Relaxed structures: NiAl

In NiAl, one Al atom in 16 was replaced by V, W or Ir. All runs used one cell of 32 atoms, in which the atoms and the lattice relaxed.

V substituting for Al in NiAl (Pm-3m), 1 in 16, spin-polarized, relaxed in r2SCAN:
{"group": "Fm-3m", "cell": {"a": 11.467}, "sites": [["Al", "4a", 0, 0, 0], ["Al", "8c", 0.25, 0.25, 0.25], ["Al", "24d", 0, 0.25, 0.25], ["Al", "24e", 0, 0, 0.2488], ["Ni", "32f", 0.124, 0.124, 0.376], ["Ni", "32f", 0.1252, 0.1252, 0.1252], ["V", "4b", 0, 0, 0.5]]}

V substituting for Al in NiAl (Pm-3m), 1 in 16, spin-polarized, relaxed in PBEsol:
{"group": "Fm-3m", "cell": {"a": 11.455}, "sites": [["Al", "4a", 0, 0, 0], ["Al", "8c", 0.25, 0.25, 0.25], ["Al", "24d", 0, 0.25, 0.25], ["Al", "24e", 0, 0, 0.2493], ["Ni", "32f", 0.1235, 0.1235, 0.3765], ["Ni", "32f", 0.1252, 0.1252, 0.1252], ["V", "4b", 0, 0, 0.5]]}

V substituting for Al in NiAl (Pm-3m), 1 in 16, spin-polarized, relaxed in HSE06 (doubtful):
{"group": "Fm-3m", "cell": {"a": 11.483}, "sites": [["Al", "4a", 0, 0, 0], ["Al", "8c", 0.25, 0.25, 0.25], ["Al", "24d", 0, 0.25, 0.25], ["Al", "24e", 0, 0, 0.2482], ["Ni", "32f", 0.125, 0.125, 0.375], ["Ni", "32f", 0.1255, 0.1255, 0.1255], ["V", "4b", 0, 0, 0.5]]}

W substituting for Al in NiAl (Pm-3m), 1 in 16, relaxed in r2SCAN:
{"group": "Fm-3m", "cell": {"a": 11.501}, "sites": [["Al", "4a", 0, 0, 0], ["Al", "8c", 0.25, 0.25, 0.25], ["Al", "24d", 0, 0.25, 0.25], ["Al", "24e", 0, 0, 0.2478], ["Ni", "32f", 0.1247, 0.1247, 0.3753], ["Ni", "32f", 0.1252, 0.1252, 0.1252], ["W", "4b", 0, 0, 0.5]]}

W substituting for Al in NiAl (Pm-3m), 1 in 16, relaxed in PBEsol:
{"group": "Fm-3m", "cell": {"a": 11.494}, "sites": [["Al", "4a", 0, 0, 0], ["Al", "8c", 0.25, 0.25, 0.25], ["Al", "24d", 0, 0.25, 0.25], ["Al", "24e", 0, 0, 0.2483], ["Ni", "32f", 0.1247, 0.1247, 0.3753], ["Ni", "32f", 0.1251, 0.1251, 0.1251], ["W", "4b", 0, 0, 0.5]]}

W substituting for Al in NiAl (Pm-3m), 1 in 16, relaxed in HSE06:
{"group": "Fm-3m", "cell": {"a": 11.505}, "sites": [["Al", "4a", 0, 0, 0], ["Al", "8c", 0.25, 0.25, 0.25], ["Al", "24d", 0, 0.25, 0.25], ["Al", "24e", 0, 0, 0.2477], ["Ni", "32f", 0.1245, 0.1245, 0.3755], ["Ni", "32f", 0.1253, 0.1253, 0.1253], ["W", "4b", 0, 0, 0.5]]}

Ir substituting for Al in NiAl (Pm-3m), 1 in 16, relaxed in r2SCAN:
{"group": "Fm-3m", "cell": {"a": 11.47}, "sites": [["Al", "4a", 0, 0, 0], ["Al", "8c", 0.25, 0.25, 0.25], ["Al", "24d", 0, 0.25, 0.25], ["Al", "24e", 0, 0, 0.2568], ["Ir", "4b", 0, 0, 0.5], ["Ni", "32f", 0.1235, 0.1235, 0.1235], ["Ni", "32f", 0.1289, 0.1289, 0.3711]]}

Ir substituting for Al in NiAl (Pm-3m), 1 in 16, relaxed in PBEsol:
{"group": "Fm-3m", "cell": {"a": 11.463}, "sites": [["Al", "4a", 0, 0, 0], ["Al", "8c", 0.25, 0.25, 0.25], ["Al", "24d", 0, 0.25, 0.25], ["Al", "24e", 0, 0, 0.257], ["Ir", "4b", 0, 0, 0.5], ["Ni", "32f", 0.1235, 0.1235, 0.1235], ["Ni", "32f", 0.1288, 0.1288, 0.3712]]}

Ir substituting for Al in NiAl (Pm-3m), 1 in 16, relaxed in HSE06:
{"group": "Fm-3m", "cell": {"a": 11.474}, "sites": [["Al", "4a", 0, 0, 0], ["Al", "8c", 0.25, 0.25, 0.25], ["Al", "24d", 0, 0.25, 0.25], ["Al", "24e", 0, 0, 0.2612], ["Ir", "4b", 0, 0, 0.5], ["Ni", "32f", 0.1224, 0.1224, 0.1224], ["Ni", "32f", 0.1307, 0.1307, 0.3693]]}
